Computed properties of Pd2PtAl (P4/mmm)

Pd2PtAl was built from Pd2AuAl (P4/mmm) by replacing Au by Pt.

How was it computed?
Structure relaxed by r2SCAN in our DFT code. Relaxed separately: the hybrid HSE06 (our DFT code).

Computing times, on virtual CPUs of a shared AMD EPYC server
Method | k-points | One run
r2SCAN (our DFT code) | 14×14×6 | 36 s on 1 CPU
MS-B86bl (VASP) | 14×14×6 | not given
LAK (VASP) | 14×14×6 | not given
HSE06 (our DFT code) | 11×11×5 | 23 s on 4 CPUs
One run is the wall time to compute the 4-atom cell from scratch, at fixed geometry with those k-points, plus any analysis of its bands, orbitals and charges, which differs between methods.

The plasma energy is the unscreened one, from the bands' slopes on the Fermi surface, which was sampled on a fine grid of its own, and not on the k-mesh. It is not the plasmon's energy, which is shifted by transitions between bands. Among metals that have been measured, Drude fits to optical data mostly come within 10% of such values for simple and noble metals. They are up to about 40% lower for transition metals and their compounds, and lower still for strongly correlated ones. The mean over directions is a root mean square. Spin-orbit coupling can matter with Pt: in tests on metals with 5d elements, it lowered the plasma energy by 5% typically and 17% at most. The resistivity is only the part that phonons cause in a perfect, ordered crystal, by the Boltzmann equation with harmonic phonons and no thermal expansion. In tests, half of 74 compounds measured 1.1 to 2 times r2SCAN's value, or 1.2 to 2.1 times PBEsol's, in part from their defects. A quarter measured more, carbides often several times as much, and a few about a third less than was computed. Spin-orbit coupling is left out, and can matter with Pt: in tests with Ta, W, Re, Ir and Pt, leaving it out put the resistivity 4 to 36% low. The mean over directions is the inverse of the mean conductivity, and is near a polycrystal's value. HSE06 tends to make a metal's bands too wide and its moments too large, so a GGA is often nearer to measurement.

Where are the atoms?
data_Pd2PtAl
_symmetry_space_group_name_H-M 'P4/mmm'
_symmetry_Int_Tables_number 123
_cell_length_a 2.842
_cell_length_b 2.842
_cell_length_c 7.185
_cell_angle_alpha 90
_cell_angle_beta 90
_cell_angle_gamma 90
loop_
_atom_site_label
_atom_site_fract_x
_atom_site_fract_y
_atom_site_fract_z
Al1 0.5 0.5 0.5
Pd1 0 0 0.2788
Pt1 0.5 0.5 0

What does the calculation predict?
Formation energy (eV/atom): r2SCAN gives −0.592, HSE06 gives −0.715
Volume per atom (Å³): r2SCAN gives 14.51, HSE06 gives 14.44
Resistivity from phonons at 300 K (mean over directions), in μΩ cm: r2SCAN gives 6.00
Drude plasma energy (mean over directions), in eV: r2SCAN gives 6.85

It has no band gap in r2SCAN, and the states at the Fermi level are mainly Pt d and Pd d. It has none in HSE06 either. The force field EAM has no result, as it relaxes the crystal to another structure.

What is known of its stability?
At 0 K, r2SCAN finds no imaginary vibration in a supercell of 128 atoms.